Relaxed structures: GeSiN2O

Films of GeSiN2O were cut with (001) or (100) faces. Each has the bulk's composition, and bare surfaces. Indices refer to the conventional cell of the ordered crystal (P21). The in-plane lattice was held at the bulk's, and all atoms relaxed.

The (001) surface of GeSiN2O (P21), 9.7 Å film, relaxed in PBE:
20
Lattice="5.4104 0 0 0 5.0287 0 0 0 21.0531" pbc="T T F"
N 4.179 0.691 6.524
Ge 3.811 4.085 6.944
O 2.185 3.424 7.021
N 5.057 3.042 7.74
Si 4.815 1.322 7.968
Si 1.109 3.86 8.219
N 0.913 0.535 8.472
O 3.791 1.078 9.265
Ge 2.081 1.359 9.668
N 1.687 3.161 9.696
N 1.817 0.646 11.357
Ge 1.423 3.873 11.385
O 5.124 3.592 11.788
N 2.591 3.049 12.581
Si 2.395 1.345 12.834
Si 4.1 3.836 13.085
N 3.857 0.527 13.313
O 1.319 0.91 14.032
Ge 5.104 1.571 14.109
N 4.735 3.205 14.529
